Relaxed structures: BaPbNiO3

In BaPbNiO3 at 2.5 GPa, every Ni atom was replaced by Fe, Zn or Pd. Each began in the structure of BaPbNiO3, and the atoms and the lattice relaxed at 2.5 GPa within its symmetry.

BaPbFeO3 (Imm2), at 2.5 GPa, spin-polarized, relaxed in PBEsol (VASP):
{"group": "Imm2", "cell": {"a": 3.701, "b": 3.919, "c": 13.027}, "sites": [["Ba", "2b", 0, 0.5, 0.3486], ["Fe", "2b", 0, 0.5, 0.004], ["O", "2a", 0, 0, 0.0052], ["O", "2b", 0, 0.5, 0.1464], ["O", "2b", 0, 0.5, 0.8627], ["Pb", "2b", 0, 0.5, 0.6331]]}

BaPbPdO3 (Imm2), at 2.5 GPa, relaxed in PBEsol (VASP):
{"group": "Imm2", "cell": {"a": 3.662, "b": 4.021, "c": 12.999}, "sites": [["Ba", "2b", 0, 0.5, 0.3509], ["O", "2a", 0, 0, 0.0109], ["O", "2b", 0, 0.5, 0.1531], ["O", "2b", 0, 0.5, 0.8406], ["Pb", "2b", 0, 0.5, 0.6462], ["Pd", "2b", 0, 0.5, 0.9982]]}
